Relaxed structures: PtCu6

In PtCu6, one Pt atom in 4 was replaced by Ag or Au. All runs used one cell of 28 atoms, in which the atoms and the lattice relaxed.

PtCu6 (R-3m), relaxed in r2SCAN:
{"group": "R-3m", "cell": {"a": 4.085, "c": 17.615}, "sites": [["Cu", "6c", 0, 0, 0.1444], ["Cu", "6c", 0, 0, 0.2807], ["Cu", "6c", 0, 0, 0.4279], ["Pt", "3a", 0, 0, 0]]}

PtCu6 (R-3m), relaxed in PBEsol:
{"group": "R-3m", "cell": {"a": 4.069, "c": 17.538}, "sites": [["Cu", "6c", 0, 0, 0.1443], ["Cu", "6c", 0, 0, 0.2809], ["Cu", "6c", 0, 0, 0.4276], ["Pt", "3a", 0, 0, 0]]}

PtCu6 (R-3m), relaxed in HSE06:
{"group": "R-3m", "cell": {"a": 4.132, "c": 17.803}, "sites": [["Cu", "6c", 0, 0, 0.1438], ["Cu", "6c", 0, 0, 0.2812], ["Cu", "6c", 0, 0, 0.4267], ["Pt", "3a", 0, 0, 0]]}

Ag substituting for Pt in PtCu6 (R-3m), 1 in 4, relaxed in r2SCAN:
{"group": "R-3m", "cell": {"a": 8.183, "c": 17.643}, "sites": [["Ag", "3a", 0, 0, 0], ["Cu", "6c", 0, 0, 0.1456], ["Cu", "6c", 0, 0, 0.2822], ["Cu", "6c", 0, 0, 0.4287], ["Cu", "18h", 0.0004, 0.5002, 0.1445], ["Cu", "18h", 0.0017, 0.5009, 0.2805], ["Cu", "18h", 0.0019, 0.5009, 0.4285], ["Pt", "9e", 0, 0.5, 0]]}

Ag substituting for Pt in PtCu6 (R-3m), 1 in 4, relaxed in PBEsol:
{"group": "R-3m", "cell": {"a": 8.149, "c": 17.568}, "sites": [["Ag", "3a", 0, 0, 0], ["Cu", "6c", 0, 0, 0.1455], ["Cu", "6c", 0, 0, 0.2822], ["Cu", "6c", 0, 0, 0.4283], ["Cu", "18h", 0.0005, 0.5002, 0.1445], ["Cu", "18h", 0.0014, 0.5007, 0.2807], ["Cu", "18h", 0.0019, 0.501, 0.4282], ["Pt", "9e", 0, 0.5, 0]]}

Ag substituting for Pt in PtCu6 (R-3m), 1 in 4, relaxed in HSE06:
{"group": "R-3m", "cell": {"a": 8.288, "c": 17.824}, "sites": [["Ag", "3a", 0, 0, 0], ["Cu", "6c", 0, 0, 0.1456], ["Cu", "6c", 0, 0, 0.2832], ["Cu", "6c", 0, 0, 0.4278], ["Cu", "18h", 0.0007, 0.5003, 0.1439], ["Cu", "18h", 0.0024, 0.5012, 0.4275], ["Cu", "18h", 0.0027, 0.5013, 0.2809], ["Pt", "9e", 0, 0.5, 0]]}

Au substituting for Pt in PtCu6 (R-3m), 1 in 4, relaxed in r2SCAN:
{"group": "R-3m", "cell": {"a": 8.187, "c": 17.658}, "sites": [["Au", "3a", 0, 0, 0], ["Cu", "6c", 0, 0, 0.1458], ["Cu", "6c", 0, 0, 0.282], ["Cu", "6c", 0, 0, 0.4285], ["Cu", "18h", 0.0008, 0.5004, 0.1443], ["Cu", "18h", 0.0022, 0.5011, 0.4286], ["Cu", "18h", 0.0022, 0.5011, 0.2802], ["Pt", "9e", 0, 0.5, 0]]}

Au substituting for Pt in PtCu6 (R-3m), 1 in 4, relaxed in PBEsol:
{"group": "R-3m", "cell": {"a": 8.153, "c": 17.582}, "sites": [["Au", "3a", 0, 0, 0], ["Cu", "6c", 0, 0, 0.1457], ["Cu", "6c", 0, 0, 0.2821], ["Cu", "6c", 0, 0, 0.4281], ["Cu", "18h", 0.0008, 0.5004, 0.1443], ["Cu", "18h", 0.002, 0.501, 0.2805], ["Cu", "18h", 0.0021, 0.5011, 0.4283], ["Pt", "9e", 0, 0.5, 0]]}

Au substituting for Pt in PtCu6 (R-3m), 1 in 4, relaxed in HSE06:
{"group": "R-3m", "cell": {"a": 8.29, "c": 17.823}, "sites": [["Au", "3a", 0, 0, 0], ["Cu", "6c", 0, 0, 0.1455], ["Cu", "6c", 0, 0, 0.2827], ["Cu", "6c", 0, 0, 0.4274], ["Cu", "18h", 0.0011, 0.5005, 0.1437], ["Cu", "18h", 0.0023, 0.5012, 0.4275], ["Cu", "18h", 0.0025, 0.5013, 0.2809], ["Pt", "9e", 0, 0.5, 0]]}
